Computed properties of Na2Ga2SSe3 (P3m1)

This crystal was built from In2Ga2SSe3 (P3m1; itself made from InSe by substitution) by replacing In by Na.

Method
PBE+D3(BJ): plane-wave DFT (VASP), gave the structure

Computing times, on virtual CPUs of a shared server
Method | k-points | One run
PBE+D3(BJ) (VASP) | 11×11×2 | 2.7 min on 1 CPU
One run is the wall time to compute the 8-atom cell from scratch, at fixed geometry with those k-points, plus any analysis of its bands, orbitals and charges, which differs between methods.

A machine-learned potential finds that this structure, once disturbed, distorts and gains at least 499 meV per atom. The density of states is a broadened average over interpolated bands, and can be 20% or more from the value at the Fermi level itself. The formation energy's elemental references include the S8 molecule.

Structure
data_Na2Ga2SSe3
_symmetry_space_group_name_H-M 'P3m1'
_symmetry_Int_Tables_number 156
_cell_length_a 3.778
_cell_length_b 3.778
_cell_length_c 16.356
_cell_angle_alpha 90
_cell_angle_beta 90
_cell_angle_gamma 120
loop_
_atom_site_label
_atom_site_fract_x
_atom_site_fract_y
_atom_site_fract_z
S1 0.3333 0.6667 0.8101
Ga1 0.6667 0.3333 0.4057
Ga2 0 0 0.0902
Se1 0.3333 0.6667 0.1658
Se2 0 0 0.3307
Se3 0 0 0.7029
Na1 0.6667 0.3333 0.584
Na2 0 0 0.9107

Properties
Formation energy (eV/atom): PBE+D3(BJ) gives −0.119
Volume per atom (Å³): PBE+D3(BJ) gives 25.28
Density of states at E_F (states/eV per atom): PBE+D3(BJ) gives 0.98

It has no band gap in PBE+D3(BJ), and the states at the Fermi level are mainly Se p and S p.